Relaxed structures from a DFT study of interstitial Na in HfO2 (P21/c)

They can include metastable forms and reference structures, such as a clean host or a free molecule. Learned potentials proposed many of the starting structures, and made any amorphous part.

A periodic cell (Hf24NaO48, charge +1), relaxed in r2SCAN:
73
Lattice="5.9776 -5.1817 -5.2301 5.9776 5.1817 -5.2301 3.3847 0 10.4407" pbc="T T T"
O 8.476 0.867 -7.059
Hf 10.188 -0.216 -6.817
Hf 7.32 -2.822 -6.355
Hf 7.312 2.395 -6.368
O 9.064 -1.749 -6.111
O 10.781 1.218 -5.304
O 11.401 -1.241 -5.189
O 6.219 3.919 -5.157
O 6.274 -1.279 -5.086
O 8.137 -3.537 -4.518
O 8.015 1.789 -4.448
Hf 9.912 -2.374 -4.285
Hf 9.732 2.831 -4.122
Hf 6.878 0.292 -3.773
Hf 11.98 0.199 -3.682
O 8.703 -0.779 -3.559
Na 7.59 -2.367 -2.939
O 5.316 1.341 -2.785
O 5.304 -3.831 -2.735
O 10.418 1.363 -2.729
O 10.927 -1.331 -2.552
O 5.793 3.846 -2.556
O 5.776 -1.339 -2.477
O 2.51 0.876 -1.866
O 7.638 0.869 -1.873
O 7.574 -4.277 -1.821
O 12.72 0.866 -1.814
Hf 4.213 -0.21 -1.57
Hf 9.353 -0.194 -1.566
Hf 14.447 -0.204 -1.567
Hf 6.485 2.376 -1.152
Hf 6.3 -2.837 -0.92
O 8.124 -1.725 -0.868
O 8.178 3.463 -0.851
O 3.064 -1.721 -0.831
O 4.915 1.253 -0.181
O 9.982 1.259 -0.151
O 5.335 -1.263 0.139
O 10.463 -1.248 0.06
O 7.164 -3.453 0.832
O 7.185 1.733 0.762
O 12.28 1.743 0.78
Hf 8.913 -2.363 1.041
Hf 8.903 2.815 1.052
Hf 0.868 0.162 1.487
Hf 6.029 0.223 1.51
Hf 11.113 0.223 1.48
O 12.844 -0.851 1.741
O 2.59 -0.858 1.801
O 7.736 -0.865 1.767
O 7.73 4.321 1.774
O 4.441 1.361 2.447
O 9.546 -3.836 2.457
O 9.555 1.345 2.451
O 4.913 -1.305 2.719
O 10.046 -1.332 2.688
O 10.044 3.862 2.687
O 6.761 0.869 3.382
Hf 3.337 -0.184 3.679
Hf 8.481 -0.22 3.66
Hf 5.57 -2.783 4.115
Hf 5.583 2.376 4.096
O 7.318 -1.723 4.384
O 7.3 3.456 4.368
O 9.138 -3.926 5.09
O 3.995 1.273 5.072
O 9.127 1.252 5.051
O 4.491 -1.244 5.312
O 6.31 1.73 5.982
Hf 8.007 -2.37 6.281
Hf 8.02 2.809 6.255
Hf 5.137 0.223 6.707
O 6.864 -0.855 6.985

A periodic cell (Hf24NaO48, charge -1), relaxed in r2SCAN:
73
Lattice="5.9776 -5.1817 -5.2301 5.9776 5.1817 -5.2301 3.3847 0 10.4407" pbc="T T T"
O 8.447 0.831 -7.01
Hf 10.177 -0.218 -6.721
Hf 7.303 -2.788 -6.321
Hf 7.341 2.388 -6.287
O 9.029 -1.746 -6.019
O 10.828 1.251 -5.302
O 6.236 -1.237 -5.19
O 11.345 -1.24 -5.094
O 6.226 3.952 -5.073
O 8.079 1.74 -4.424
O 7.991 -3.365 -4.346
Hf 9.773 -2.299 -4.105
Hf 9.78 2.759 -4.132
Hf 6.862 0.243 -3.704
Hf 12.009 0.231 -3.683
Hf 6.742 -4.927 -3.572
O 8.693 -0.755 -3.449
O 5.197 -3.908 -2.673
O 6.11 -1.396 -2.686
O 10.443 1.349 -2.699
O 5.27 1.373 -2.702
O 10.932 -1.334 -2.479
O 5.793 3.852 -2.467
O 7.57 -4.323 -1.756
Hf 4.451 -0.368 -1.773
O 2.518 0.843 -1.794
O 7.6 0.872 -1.79
O 12.741 0.867 -1.789
Hf 9.332 -0.202 -1.52
Hf 14.463 -0.217 -1.52
Hf 6.378 -2.761 -1.087
Hf 6.43 2.369 -1.066
O 3.046 -1.732 -0.785
O 8.157 -1.696 -0.803
O 8.158 3.462 -0.773
O 4.903 1.248 -0.112
O 9.986 1.268 -0.112
O 5.382 -1.24 0.127
O 10.481 -1.247 0.11
Na 3.036 0.184 0.189
O 7.173 -3.441 0.829
O 7.197 1.736 0.829
O 12.304 1.726 0.805
Hf 8.892 -2.365 1.07
Hf 8.917 2.812 1.096
Hf 6.024 0.232 1.528
Hf 11.131 0.221 1.52
O 7.738 -0.851 1.799
O 12.845 -0.87 1.811
O 7.745 4.321 1.82
O 2.558 -0.904 1.884
O 9.544 -3.838 2.506
O 4.405 1.337 2.485
O 9.555 1.334 2.487
O 4.916 -1.318 2.736
O 10.047 -1.341 2.694
O 10.058 3.85 2.734
O 6.744 0.875 3.424
Hf 3.333 -0.219 3.723
Hf 8.485 -0.209 3.69
Hf 5.591 -2.79 4.151
Hf 5.585 2.375 4.153
O 7.302 -1.723 4.39
O 7.303 3.465 4.42
O 9.117 -3.925 5.129
O 4.006 1.266 5.12
O 9.114 1.269 5.099
O 4.503 -1.246 5.354
O 6.327 1.729 6.029
Hf 8.085 -2.394 6.298
Hf 8.054 2.807 6.314
Hf 5.157 0.232 6.78
O 6.914 -0.839 6.932

A periodic cell (Hf24NaO48, atomic moments summing to 0.8 μB), relaxed in r2SCAN:
73
Lattice="5.9776 -5.1817 -5.2301 5.9776 5.1817 -5.2301 3.3847 0 10.4407" pbc="T T T"
Hf 10.4 -0.332 -6.973
O 8.521 0.836 -7.019
Hf 7.345 -2.801 -6.302
Hf 7.313 2.378 -6.322
O 9.051 -1.735 -6.027
O 10.886 1.236 -5.364
O 6.247 3.934 -5.177
O 11.364 -1.257 -5.115
O 6.236 -1.244 -5.078
Na 9.035 0.181 -5.001
O 8.086 -3.459 -4.43
O 7.976 1.8 -4.333
Hf 9.799 -2.439 -4.129
Hf 12.022 0.213 -3.709
Hf 6.751 0.215 -3.581
O 8.529 -0.936 -3.347
O 5.332 -3.843 -2.75
O 10.393 1.314 -2.761
O 5.243 1.304 -2.687
O 6.017 3.799 -2.637
O 5.777 -1.342 -2.462
O 10.9 -1.339 -2.505
O 7.619 -4.323 -1.804
O 2.489 0.836 -1.786
O 7.584 0.838 -1.758
O 12.73 0.857 -1.812
Hf 4.2 -0.225 -1.49
Hf 9.328 -0.237 -1.508
Hf 14.475 -0.215 -1.548
Hf 6.453 -2.824 -1.07
Hf 6.422 2.389 -1.07
O 3.062 -1.756 -0.79
O 8.172 -1.735 -0.777
O 8.177 3.456 -0.812
O 4.868 1.24 -0.078
O 9.996 1.249 -0.114
O 5.373 -1.258 0.138
O 10.494 -1.259 0.118
O 7.203 -3.457 0.82
O 7.19 1.728 0.826
O 12.309 1.716 0.801
Hf 8.929 -2.383 1.093
Hf 3.808 -2.316 1.123
Hf 8.917 2.802 1.076
Hf 0.923 0.221 1.496
Hf 6.044 0.21 1.543
Hf 11.141 0.215 1.54
O 12.897 -0.868 1.718
O 7.756 -0.875 1.817
O 2.7 -0.793 1.785
O 7.755 4.318 1.791
O 9.568 -3.856 2.484
O 4.471 1.324 2.522
O 9.567 1.328 2.504
O 4.953 -1.351 2.746
O 10.07 -1.339 2.731
O 10.062 3.832 2.7
O 6.77 0.851 3.435
Hf 3.367 -0.214 3.714
Hf 8.488 -0.23 3.705
Hf 5.59 -2.823 4.144
Hf 5.597 2.374 4.142
O 7.313 -1.738 4.415
O 7.321 3.439 4.382
O 9.137 -3.92 5.09
O 9.122 1.244 5.123
O 4.02 1.254 5.114
O 4.515 -1.262 5.339
O 6.334 1.721 6.03
Hf 8.048 -2.385 6.302
Hf 8.081 2.777 6.263
Hf 5.163 0.209 6.745
O 6.88 -0.873 7.033

A periodic cell (Hf24NaO48, charge +1), relaxed in r2SCAN:
73
Lattice="5.9776 -5.1817 -5.2301 5.9776 5.1817 -5.2301 3.3847 0 10.4407" pbc="T T T"
O 8.461 0.853 -7.031
Hf 10.156 -0.228 -6.728
Hf 7.285 -2.786 -6.322
Hf 7.332 2.394 -6.338
O 9.008 -1.741 -6.021
O 10.849 1.238 -5.322
O 6.227 -1.235 -5.162
O 11.327 -1.267 -5.104
O 6.244 3.953 -5.1
O 8.075 1.736 -4.452
O 7.937 -3.375 -4.329
Hf 9.762 -2.329 -4.115
Hf 9.803 2.748 -4.142
Hf 6.92 0.231 -3.765
Hf 12.004 0.199 -3.697
Hf 6.721 -4.972 -3.582
O 8.634 -0.813 -3.444
O 5.339 1.325 -2.79
O 5.238 -3.836 -2.687
O 10.423 1.32 -2.727
O 5.87 -1.381 -2.587
O 10.903 -1.346 -2.497
O 5.753 3.837 -2.474
O 7.58 -4.352 -1.766
O 2.544 0.862 -1.807
O 7.599 0.854 -1.82
O 12.728 0.852 -1.81
Hf 4.382 -0.252 -1.735
Hf 9.332 -0.209 -1.52
Hf 14.448 -0.219 -1.542
Hf 6.455 -2.816 -1.061
Hf 6.449 2.368 -1.078
O 3.111 -1.718 -0.853
O 8.173 -1.743 -0.831
O 8.156 3.447 -0.8
O 4.858 1.227 -0.162
O 9.982 1.256 -0.13
O 5.374 -1.257 0.074
O 10.478 -1.257 0.101
Na 2.948 0.168 0.195
O 7.18 -3.45 0.823
O 7.172 1.731 0.802
O 12.292 1.729 0.784
Hf 8.912 -2.377 1.075
Hf 8.911 2.805 1.076
Hf 6.03 0.208 1.508
Hf 11.125 0.213 1.501
O 7.746 -0.854 1.773
O 12.849 -0.862 1.789
O 7.742 4.311 1.799
O 2.544 -0.937 1.859
O 9.565 -3.846 2.496
O 4.405 1.312 2.455
O 9.559 1.34 2.473
O 4.918 -1.345 2.698
O 10.045 -1.337 2.703
O 10.057 3.856 2.712
O 6.736 0.86 3.402
Hf 3.35 -0.239 3.699
Hf 8.477 -0.197 3.667
Hf 5.58 -2.81 4.123
Hf 5.571 2.364 4.127
O 7.309 -1.737 4.366
O 7.304 3.447 4.398
O 9.098 -3.931 5.112
O 4.005 1.251 5.103
O 9.142 1.279 5.069
O 4.499 -1.256 5.326
O 6.319 1.723 6.018
Hf 8.046 -2.397 6.235
Hf 8.027 2.806 6.271
Hf 5.141 0.22 6.742
O 6.891 -0.865 6.947

A periodic cell (Hf48NaO96, charge +1), relaxed in r2SCAN:
145
Lattice="-4.249 10.3634 -5.2171 -4.249 -10.3634 -5.2171 -6.8419 0 10.4537" pbc="T T T"
Hf -7.622 0.146 -8.916
Na -6.895 2.792 -8.111
O -8.691 -1.345 -7.71
O -6.854 -4.318 -7.015
O -6.895 0.883 -6.998
Hf -10.275 -0.242 -6.738
Hf -8.032 -2.818 -6.291
Hf -8.181 2.334 -6.095
O -6.325 -1.716 -6.011
O -6.354 3.45 -6.04
O -4.468 -9.118 -5.309
O -4.483 -3.925 -5.333
O -9.671 1.208 -5.258
O -4.498 1.266 -5.338
O -4.49 6.433 -5.335
O -9.116 -1.271 -5.091
O -7.288 -3.467 -4.406
O -7.292 6.89 -4.409
O -7.316 1.704 -4.35
Hf -5.605 -7.557 -4.109
Hf -10.687 -2.382 -4.121
Hf -5.58 -2.367 -4.126
Hf -5.567 2.809 -4.136
Hf -5.585 7.972 -4.131
Hf -8.472 -4.963 -3.682
Hf -3.349 -4.883 -3.716
Hf -3.352 0.22 -3.692
Hf -8.468 5.397 -3.666
Hf -3.345 5.394 -3.691
Hf -8.487 0.168 -3.638
O -6.755 -6.05 -3.396
O -11.856 -0.871 -3.403
O -6.753 -0.882 -3.393
O -6.75 4.304 -3.411
O -4.915 -9.022 -2.688
O -10.035 -3.846 -2.71
O -4.92 -3.842 -2.721
O -10.032 1.333 -2.691
O -4.924 1.335 -2.723
O -4.916 6.508 -2.723
O -9.552 -1.342 -2.472
O -4.432 -1.335 -2.486
O -9.56 3.848 -2.471
O -4.432 3.841 -2.496
O -4.459 -6.521 -2.427
O -7.728 -4.314 -1.789
O -2.598 -4.309 -1.819
O -7.72 0.84 -1.772
O -12.825 0.868 -1.809
O -2.61 0.873 -1.797
O -7.722 6.045 -1.79
Hf -6.021 -5.401 -1.503
Hf -11.123 -0.222 -1.51
Hf -5.993 -0.228 -1.506
Hf -5.995 4.963 -1.519
Hf -8.897 -2.813 -1.061
Hf -3.786 -2.812 -1.078
Hf -8.858 2.371 -1.093
Hf -3.786 2.373 -1.08
Hf -8.903 7.552 -1.073
O -7.178 -6.917 -0.777
O -12.301 -1.714 -0.78
O -7.176 -1.732 -0.791
O -2.07 -1.725 -0.802
O -7.153 3.449 -0.805
O -2.051 3.454 -0.787
O -7.182 8.628 -0.798
O -10.471 -3.922 -0.096
O -5.348 -3.944 -0.103
O -10.43 1.261 -0.115
O -5.346 1.25 -0.107
O -10.471 6.444 -0.093
O -5.354 6.431 -0.108
O -9.986 -6.437 0.141
O -9.988 -1.252 0.135
O -4.865 -1.267 0.126
O -9.923 3.946 0.106
O -4.857 3.924 0.125
O -4.899 -6.465 0.18
O -8.182 -8.635 0.832
O -13.27 -3.464 0.824
O -8.16 -3.459 0.828
O -13.174 1.63 0.757
O -8.153 1.735 0.825
O -3.046 1.714 0.816
O -8.154 6.909 0.817
Hf -11.4 2.808 1.006
Hf -11.553 -2.374 1.106
Hf -6.439 -2.377 1.097
Hf -6.431 2.809 1.1
Hf -6.493 -7.553 1.152
Hf -9.348 -4.956 1.546
Hf -9.317 0.212 1.542
Hf -4.225 0.209 1.535
Hf -9.313 5.414 1.548
O -12.631 4.394 1.737
O -7.629 -6.03 1.825
O -12.748 -0.891 1.845
O -7.607 -0.868 1.814
O -2.502 -0.878 1.811
O -7.599 4.32 1.815
O -10.906 -3.839 2.516
O -5.788 -3.846 2.51
O -5.784 1.334 2.504
O -10.903 1.351 2.496
O -10.89 6.529 2.518
O -10.424 -1.318 2.742
O -5.301 -1.337 2.737
O -10.391 3.848 2.726
O -5.297 3.845 2.742
O -10.414 9.034 2.747
O -10.415 -6.515 2.765
O -8.597 -4.303 3.442
O -8.59 0.869 3.429
O -3.478 0.863 3.429
O -8.579 6.055 3.431
Hf -11.982 -5.405 3.722
Hf -6.871 -5.375 3.705
Hf -12.003 -0.206 3.719
Hf -6.867 -0.213 3.707
Hf -11.964 4.983 3.707
Hf -6.865 4.963 3.714
Hf -9.746 -8.009 4.147
Hf -9.764 -2.781 4.138
Hf -9.757 2.374 4.147
Hf -4.654 2.372 4.149
Hf -9.759 7.553 4.15
O -8.008 -6.92 4.4
O -8.041 -1.712 4.425
O -8.045 3.462 4.431
O -6.225 1.254 5.117
O -5.728 -1.257 5.346
O -10.861 3.928 5.341
O -10.809 -6.462 5.423
O -10.857 -1.246 5.353
O -10.855 9.085 5.351
O -9.03 -3.407 6.041
O -9.026 1.726 6.041
Hf -7.292 -2.358 6.321
Hf -7.304 2.805 6.322
Hf -5.087 0.209 6.757
O -8.471 -0.857 7.041
O -8.473 4.309 7.049
O -6.649 1.336 7.736
Hf -7.74 -0.215 8.932

A periodic cell (Hf24NaO48, charge +1), relaxed in HSE06:
73
Lattice="5.9776 -5.1817 -5.2301 5.9776 5.1817 -5.2301 3.3847 0 10.4407" pbc="T T T"
O 8.475 0.867 -7.06
Hf 10.188 -0.212 -6.815
Hf 7.318 -2.82 -6.357
Hf 7.312 2.396 -6.367
O 9.066 -1.748 -6.11
O 10.785 1.222 -5.303
O 11.398 -1.244 -5.19
O 6.216 3.92 -5.157
O 6.269 -1.277 -5.09
O 8.145 -3.54 -4.53
O 8.012 1.787 -4.448
Hf 9.913 -2.375 -4.285
Hf 9.731 2.829 -4.122
Hf 6.876 0.29 -3.772
Hf 11.979 0.198 -3.683
O 8.699 -0.783 -3.551
Na 7.592 -2.378 -2.943
O 5.316 1.343 -2.782
O 5.307 -3.832 -2.732
O 10.419 1.362 -2.726
O 10.923 -1.331 -2.553
O 5.792 3.849 -2.558
O 5.777 -1.336 -2.479
O 2.51 0.877 -1.87
O 7.637 0.868 -1.873
O 7.576 -4.282 -1.821
O 12.72 0.866 -1.816
Hf 4.213 -0.209 -1.57
Hf 9.353 -0.193 -1.563
Hf 14.448 -0.204 -1.568
Hf 6.484 2.378 -1.153
Hf 6.299 -2.837 -0.925
O 8.122 -1.725 -0.864
O 3.064 -1.72 -0.829
O 8.18 3.462 -0.849
O 4.918 1.255 -0.177
O 9.983 1.261 -0.148
O 5.333 -1.265 0.136
O 10.46 -1.249 0.06
O 7.162 -3.452 0.828
O 7.184 1.733 0.76
O 12.28 1.744 0.779
Hf 8.913 -2.365 1.042
Hf 8.903 2.815 1.055
Hf 0.87 0.165 1.486
Hf 6.029 0.221 1.51
Hf 11.113 0.223 1.48
O 12.846 -0.85 1.743
O 2.59 -0.86 1.804
O 7.736 -0.866 1.768
O 7.731 4.324 1.776
O 4.442 1.362 2.447
O 9.549 -3.836 2.458
O 9.556 1.344 2.454
O 4.911 -1.306 2.715
O 10.044 -1.329 2.687
O 10.044 3.862 2.685
O 6.759 0.869 3.38
Hf 3.339 -0.185 3.679
Hf 8.479 -0.216 3.66
Hf 5.571 -2.782 4.114
Hf 5.584 2.378 4.096
O 7.32 -1.722 4.387
O 7.299 3.457 4.37
O 9.14 -3.926 5.09
O 3.997 1.274 5.073
O 9.129 1.253 5.054
O 4.49 -1.245 5.309
O 6.309 1.729 5.98
Hf 8.011 -2.371 6.283
Hf 8.019 2.807 6.255
Hf 5.137 0.221 6.706
O 6.866 -0.855 6.987

A periodic cell (Hf24NaO48, net moment 1 μB), relaxed in HSE06:
73
Lattice="5.9776 -5.1817 -5.2301 5.9776 5.1817 -5.2301 3.3847 0 10.4407" pbc="T T T"
O 8.486 0.881 -7.062
Hf 10.253 -0.177 -6.797
Hf 7.336 -2.807 -6.366
Hf 7.316 2.391 -6.358
O 9.082 -1.735 -6.114
O 11.418 -1.272 -5.182
O 10.616 1.226 -5.219
O 6.209 3.929 -5.168
O 6.269 -1.264 -5.113
O 8.137 -3.513 -4.53
O 7.975 1.819 -4.423
Hf 9.906 -2.36 -4.293
Hf 9.753 2.826 -4.13
Hf 6.872 0.287 -3.766
Hf 11.963 0.198 -3.697
O 8.682 -0.781 -3.538
Na 7.615 -2.393 -2.884
O 5.301 -3.825 -2.763
O 5.311 1.349 -2.779
O 10.415 1.36 -2.691
O 10.917 -1.332 -2.554
O 5.819 3.85 -2.565
O 5.77 -1.337 -2.51
O 7.62 -4.304 -1.863
O 2.512 0.874 -1.869
O 7.622 0.852 -1.857
O 12.724 0.864 -1.817
Hf 4.227 -0.216 -1.572
Hf 9.344 -0.202 -1.551
Hf 14.45 -0.198 -1.574
Hf 6.484 2.381 -1.153
Hf 6.248 -2.921 -0.901
O 8.138 -1.743 -0.856
O 8.197 3.442 -0.857
O 3.064 -1.722 -0.841
O 4.91 1.263 -0.18
O 9.985 1.251 -0.129
O 10.475 -1.251 0.062
O 5.332 -1.237 0.112
O 7.187 1.732 0.762
O 12.288 1.745 0.775
O 7.146 -3.446 0.85
Hf 8.901 -2.362 1.024
Hf 8.906 2.813 1.053
Hf 0.887 0.167 1.482
Hf 6.021 0.219 1.496
Hf 11.132 0.221 1.495
O 12.859 -0.848 1.745
O 2.599 -0.85 1.784
O 7.736 -0.86 1.766
O 7.732 4.325 1.768
O 9.553 -3.834 2.449
O 4.452 1.362 2.436
O 9.556 1.344 2.461
O 4.929 -1.312 2.708
O 10.046 -1.326 2.679
O 10.045 3.861 2.683
O 6.757 0.869 3.38
Hf 3.337 -0.189 3.658
Hf 8.48 -0.214 3.653
Hf 5.568 -2.791 4.117
Hf 5.582 2.377 4.093
O 7.318 -1.721 4.377
O 7.3 3.457 4.363
O 9.151 -3.914 5.073
O 4.003 1.266 5.068
O 9.117 1.252 5.055
O 4.497 -1.251 5.311
O 6.311 1.733 5.98
Hf 8.023 -2.36 6.273
Hf 8.024 2.818 6.257
Hf 5.138 0.223 6.703
O 6.863 -0.852 6.978

A periodic cell (Hf24NaO48, charge -1), relaxed in HSE06:
73
Lattice="5.9776 -5.1817 -5.2301 5.9776 5.1817 -5.2301 3.3847 0 10.4407" pbc="T T T"
O 8.448 0.836 -7.007
Hf 10.172 -0.218 -6.718
Hf 7.3 -2.792 -6.32
Hf 7.337 2.393 -6.287
O 9.033 -1.754 -6.02
O 10.815 1.249 -5.3
O 6.238 -1.237 -5.194
O 11.344 -1.242 -5.095
O 6.218 3.947 -5.074
O 8.073 1.745 -4.422
O 7.992 -3.37 -4.344
Hf 9.775 -2.302 -4.105
Hf 9.78 2.76 -4.128
Hf 6.873 0.238 -3.719
Hf 12.008 0.233 -3.685
Hf 6.754 -4.941 -3.58
O 8.707 -0.746 -3.459
O 5.218 -3.934 -2.688
O 6.155 -1.393 -2.705
O 5.31 1.373 -2.721
O 10.448 1.351 -2.696
O 10.93 -1.335 -2.48
O 5.782 3.845 -2.467
O 7.57 -4.324 -1.764
Hf 4.458 -0.387 -1.782
O 2.515 0.844 -1.793
O 7.609 0.878 -1.798
O 12.739 0.869 -1.789
Hf 9.333 -0.201 -1.52
Hf 14.457 -0.214 -1.517
Hf 6.356 -2.756 -1.101
Hf 6.43 2.367 -1.063
O 3.029 -1.717 -0.767
O 8.156 -1.695 -0.808
O 8.157 3.464 -0.769
O 4.91 1.251 -0.104
O 9.987 1.268 -0.108
O 5.379 -1.238 0.131
O 10.476 -1.246 0.106
Na 3.048 0.192 0.193
O 7.164 -3.44 0.823
O 7.2 1.733 0.828
O 12.3 1.728 0.814
Hf 8.884 -2.369 1.064
Hf 8.917 2.813 1.099
Hf 6.023 0.231 1.532
Hf 11.126 0.219 1.522
O 7.735 -0.852 1.803
O 12.838 -0.874 1.815
O 7.742 4.322 1.824
O 2.556 -0.909 1.882
O 9.542 -3.838 2.507
O 4.406 1.337 2.489
O 9.557 1.337 2.492
O 4.91 -1.315 2.737
O 10.044 -1.343 2.691
O 10.052 3.853 2.735
O 6.743 0.876 3.427
Hf 3.329 -0.215 3.727
Hf 8.484 -0.213 3.692
Hf 5.593 -2.785 4.158
Hf 5.579 2.376 4.153
O 7.303 -1.723 4.398
O 7.299 3.464 4.422
O 9.128 -3.931 5.133
O 4.006 1.266 5.124
O 9.112 1.274 5.1
O 4.499 -1.243 5.357
O 6.316 1.741 6.034
Hf 8.087 -2.397 6.319
Hf 8.046 2.808 6.315
Hf 5.158 0.235 6.786
O 6.915 -0.827 6.915

A periodic cell (Hf24NaO48, charge +1), relaxed in DD-RSH-CAM:
73
Lattice="5.9776 -5.1817 -5.2301 5.9776 5.1817 -5.2301 3.3847 0 10.4407" pbc="T T T"
O 8.481 0.877 -7.072
Hf 10.184 -0.21 -6.816
Hf 7.322 -2.818 -6.355
Hf 7.316 2.399 -6.366
O 9.059 -1.738 -6.096
O 10.797 1.225 -5.308
O 11.385 -1.248 -5.185
O 6.207 3.919 -5.153
O 6.259 -1.277 -5.086
O 8.142 -3.538 -4.529
O 8.018 1.779 -4.46
Hf 9.908 -2.379 -4.284
Hf 9.726 2.826 -4.123
Hf 6.879 0.291 -3.773
Hf 11.983 0.195 -3.682
O 8.689 -0.793 -3.536
Na 7.586 -2.38 -2.942
O 5.326 1.343 -2.785
O 5.314 -3.835 -2.735
O 10.428 1.36 -2.73
O 10.914 -1.328 -2.551
O 5.783 3.852 -2.555
O 5.772 -1.337 -2.478
O 2.516 0.887 -1.879
O 7.642 0.879 -1.885
O 7.583 -4.274 -1.834
O 12.727 0.876 -1.829
Hf 4.211 -0.206 -1.571
Hf 9.349 -0.188 -1.563
Hf 14.444 -0.202 -1.568
Hf 6.487 2.381 -1.151
Hf 6.305 -2.834 -0.926
O 8.118 -1.721 -0.859
O 3.059 -1.709 -0.818
O 8.173 3.472 -0.836
O 4.924 1.258 -0.179
O 9.993 1.263 -0.151
O 5.326 -1.27 0.138
O 10.45 -1.25 0.063
O 7.19 1.723 0.749
O 7.167 -3.462 0.813
O 12.287 1.735 0.766
Hf 8.909 -2.369 1.04
Hf 8.9 2.813 1.054
Hf 0.873 0.162 1.487
Hf 6.033 0.217 1.509
Hf 11.117 0.221 1.48
O 2.584 -0.869 1.816
O 7.731 -0.876 1.778
O 12.839 -0.861 1.756
O 7.725 4.314 1.788
O 4.453 1.36 2.444
O 9.56 -3.838 2.455
O 9.566 1.343 2.45
O 4.902 -1.305 2.718
O 10.034 -1.328 2.69
O 10.035 3.863 2.688
O 6.764 0.878 3.367
Hf 3.336 -0.185 3.678
Hf 8.475 -0.213 3.657
Hf 5.575 -2.78 4.114
Hf 5.588 2.38 4.096
O 7.314 -1.712 4.399
O 7.293 3.467 4.383
O 9.138 1.254 5.05
O 9.15 -3.925 5.087
O 4.008 1.274 5.069
O 4.482 -1.247 5.313
O 6.315 1.719 5.968
Hf 8.007 -2.373 6.283
Hf 8.016 2.804 6.254
Hf 5.143 0.218 6.708
O 6.861 -0.866 7

A periodic cell (Hf24NaO48, net moment 1 μB), relaxed in DD-RSH-CAM:
73
Lattice="5.9776 -5.1817 -5.2301 5.9776 5.1817 -5.2301 3.3847 0 10.4407" pbc="T T T"
Hf 10.404 -0.345 -6.976
O 8.525 0.838 -7.023
Hf 7.349 -2.793 -6.301
Hf 7.319 2.377 -6.319
O 9.032 -1.719 -6
O 10.896 1.234 -5.362
O 6.238 3.931 -5.18
O 11.353 -1.257 -5.104
O 6.219 -1.246 -5.075
Na 9.041 0.182 -4.997
O 8.09 -3.468 -4.443
O 7.986 1.787 -4.347
Hf 9.793 -2.441 -4.129
Hf 12.024 0.211 -3.704
Hf 6.759 0.21 -3.582
O 8.527 -0.937 -3.343
O 5.359 -3.846 -2.76
O 10.404 1.312 -2.762
O 5.257 1.295 -2.694
O 6.032 3.807 -2.652
O 5.765 -1.341 -2.461
O 10.887 -1.338 -2.501
O 7.631 -4.31 -1.82
O 2.494 0.848 -1.799
O 7.587 0.851 -1.774
O 12.736 0.867 -1.822
Hf 4.196 -0.22 -1.491
Hf 9.321 -0.23 -1.511
Hf 14.47 -0.212 -1.55
Hf 6.457 -2.823 -1.069
Hf 6.415 2.4 -1.076
O 3.057 -1.745 -0.775
O 8.164 -1.723 -0.765
O 8.169 3.469 -0.8
O 4.875 1.243 -0.079
O 10.007 1.249 -0.114
O 5.36 -1.26 0.14
O 10.48 -1.26 0.12
O 7.209 -3.47 0.806
O 7.191 1.719 0.808
O 12.312 1.708 0.791
Hf 8.922 -2.386 1.092
Hf 3.806 -2.323 1.125
Hf 8.909 2.796 1.072
Hf 0.935 0.216 1.491
Hf 6.048 0.207 1.541
Hf 11.145 0.21 1.546
O 12.891 -0.876 1.722
O 7.748 -0.885 1.831
O 2.701 -0.8 1.794
O 7.748 4.308 1.806
O 9.579 -3.858 2.483
O 4.483 1.324 2.519
O 9.578 1.327 2.503
O 4.942 -1.349 2.748
O 10.054 -1.337 2.733
O 10.05 3.83 2.702
O 6.775 0.863 3.421
Hf 3.364 -0.211 3.714
Hf 8.482 -0.226 3.705
Hf 5.591 -2.819 4.146
Hf 5.601 2.379 4.144
O 7.305 -1.729 4.43
O 7.317 3.448 4.398
O 9.15 -3.918 5.088
O 9.134 1.245 5.122
O 4.032 1.256 5.113
O 4.501 -1.263 5.341
O 6.34 1.71 6.018
Hf 8.041 -2.391 6.303
Hf 8.077 2.774 6.27
Hf 5.165 0.204 6.745
O 6.873 -0.885 7.048

A periodic cell (Hf24NaO48, net moment 1 μB), relaxed in DD-RSH-CAM:
73
Lattice="5.9776 -5.1817 -5.2301 5.9776 5.1817 -5.2301 3.3847 0 10.4407" pbc="T T T"
O 8.494 0.894 -7.075
Hf 10.251 -0.173 -6.794
Hf 7.339 -2.804 -6.364
Hf 7.319 2.394 -6.358
O 9.075 -1.723 -6.098
O 11.405 -1.277 -5.175
O 10.622 1.235 -5.218
O 6.2 3.928 -5.163
O 6.258 -1.265 -5.11
O 8.132 -3.506 -4.527
O 7.981 1.808 -4.437
Hf 9.901 -2.364 -4.289
Hf 9.746 2.822 -4.13
Hf 6.874 0.286 -3.767
Hf 11.967 0.195 -3.697
O 8.672 -0.792 -3.524
Na 7.606 -2.392 -2.884
O 5.308 -3.828 -2.77
O 5.321 1.348 -2.783
O 10.425 1.358 -2.694
O 10.909 -1.329 -2.551
O 5.811 3.853 -2.562
O 5.765 -1.337 -2.511
O 7.634 -4.294 -1.882
O 2.52 0.886 -1.878
O 7.629 0.866 -1.869
O 12.732 0.875 -1.832
Hf 4.226 -0.216 -1.572
Hf 9.342 -0.199 -1.553
Hf 14.447 -0.196 -1.575
Hf 6.485 2.384 -1.151
Hf 6.256 -2.923 -0.904
O 8.139 -1.741 -0.855
O 3.055 -1.709 -0.828
O 8.189 3.455 -0.844
O 4.916 1.266 -0.182
O 9.994 1.253 -0.133
O 10.466 -1.252 0.065
O 5.32 -1.244 0.118
O 7.195 1.72 0.748
O 7.153 -3.456 0.839
O 12.297 1.733 0.761
Hf 8.899 -2.365 1.021
Hf 8.903 2.81 1.052
Hf 0.889 0.165 1.483
Hf 6.024 0.215 1.494
Hf 11.137 0.219 1.495
O 2.592 -0.862 1.796
O 7.73 -0.871 1.775
O 12.853 -0.859 1.761
O 7.725 4.312 1.782
O 9.564 -3.836 2.445
O 4.464 1.359 2.432
O 9.566 1.342 2.456
O 4.919 -1.311 2.71
O 10.037 -1.324 2.682
O 10.036 3.863 2.686
O 6.765 0.879 3.364
Hf 3.336 -0.188 3.657
Hf 8.477 -0.212 3.651
Hf 5.571 -2.79 4.117
Hf 5.587 2.379 4.092
O 7.31 -1.709 4.39
O 7.293 3.469 4.378
O 9.161 -3.913 5.068
O 4.014 1.267 5.064
O 9.126 1.254 5.05
O 4.489 -1.253 5.316
O 6.319 1.721 5.966
Hf 8.021 -2.362 6.271
Hf 8.02 2.817 6.258
Hf 5.143 0.221 6.705
O 6.856 -0.865 6.994
